Crystal record: NbOS (Cmmm)

NbOS was built from NbOSe (Cmmm; itself made from VO2 by substitution) by replacing Se by S.

We optimised the atoms and lattice with plane-wave PBE in VASP, keeping the symmetry. For comparison we relaxed it with the machine-learned potential SevenNet-0.

Computing times, on virtual CPUs of a shared server
Method | k-points | One run
PBE (VASP) | 7×7×11 | 2.5 min on 1 CPU
SevenNet-0 | n/a | under 1 s on 1 CPU
One run is the wall time to compute the 6-atom cell from scratch, at fixed geometry with those k-points, plus any analysis of its bands, orbitals and charges, which differs between methods.

A machine-learned potential finds that this structure, once disturbed, distorts and gains at least 46 meV per atom. The density of states is a broadened average over interpolated bands, and can be 20% or more from the value at the Fermi level itself. The formation energy's elemental references include the S8 molecule.

data_NbOS
_symmetry_space_group_name_H-M 'Cmmm'
_symmetry_Int_Tables_number 65
_cell_length_a 6.79
_cell_length_b 8.623
_cell_length_c 3.205
_cell_angle_alpha 90
_cell_angle_beta 90
_cell_angle_gamma 90
loop_
_atom_site_label
_atom_site_fract_x
_atom_site_fract_y
_atom_site_fract_z
O1 0.1888 0 0.5
S1 0 0.2869 0
Nb1 0 0 0
Nb2 0 0.5 0.5

At 0 K, SevenNet-0 finds it unstable, with imaginary vibration in a supercell of 12 atoms (down to 43i cm⁻¹).

Method | Formation energy (eV/atom) | Volume per atom (Å³) | Bulk modulus (GPa) | Density of states at E_F (states/eV per atom)
PBE | −1.659 | 15.64 | n/a | 0.53
SevenNet-0 | −1.683 | 15.77 | 166 | n/a

It has no band gap in PBE, and the states at the Fermi level are mainly Nb d.